Crystal record: TlSbO2 (P4mm)

The starting structure is that of SnO (P4/nmm), with Sn replaced by equal parts of Tl and Sb in one ordered arrangement.

Method
Structure relaxed by PBE+D3(BJ) in the program VASP. Also run on that structure: G0W0@PBE (VASP). Relaxed separately: the machine-learned potential MACE-MPA-0+D3(BJ).

Computing times, on virtual CPUs of a shared server
Method | k-points | One run
PBE+D3(BJ) (VASP) | 8×8×6 | not given
r2SCAN+D3(BJ) (GPAW) | 8×8×6 | 4.4 min on 2 CPUs
HSE06@PBE (GPAW) | 5×5×4 | 3.9 min on 2 CPUs
G0W0@PBE (VASP) | 4×4×3 | not given
MACE-MPA-0+D3(BJ) | n/a | under 1 s on 1 CPU
One run is the wall time to compute the 4-atom cell from scratch, at fixed geometry with those k-points, plus any analysis of its bands, orbitals and charges, which differs between methods.

The G0W0@PBE k-mesh misses a band edge, which was reached by a step of 0.41 eV along the PBE+D3(BJ) bands. Spin-orbit coupling is left out of the properties listed below, though the crystal holds Tl. A review of the runs doubts the band gap from G0W0@PBE (VASP), as the step to a band edge, which was taken from another method's bands, may not hold here.

Structure
data_TlSbO2
_symmetry_space_group_name_H-M 'P4mm'
_symmetry_Int_Tables_number 99
_cell_length_a 3.801
_cell_length_b 3.801
_cell_length_c 5.164
_cell_angle_alpha 90
_cell_angle_beta 90
_cell_angle_gamma 90
loop_
_atom_site_label
_atom_site_fract_x
_atom_site_fract_y
_atom_site_fract_z
O1 0 0.5 0.9629
Sb1 0.5 0.5 0.7867
Tl1 0 0 0.2875

Properties
Property | Method and value
Band gap (eV) | PBE+D3(BJ) gives 1.14, G0W0@PBE gives 1.80
Formation energy (eV/atom) | PBE+D3(BJ) gives −1.066, MACE-MPA-0+D3(BJ) gives −1.198
Volume per atom (Å³) | PBE+D3(BJ) gives 18.65, MACE-MPA-0+D3(BJ) gives 19.74
Mean static permittivity | PBE+D3(BJ) gives 19.0

In PBE+D3(BJ) the gap is indirect; the valence edge is mainly O p and Sb s; the conduction edge is mainly Tl p and Sb p. PBEsol+D3(BJ) in the program GPAW disagrees on the volume per atom, giving 17.10 Å³.

Stability
At 0 K, PBE+D3(BJ) finds no imaginary vibration at the zone centre.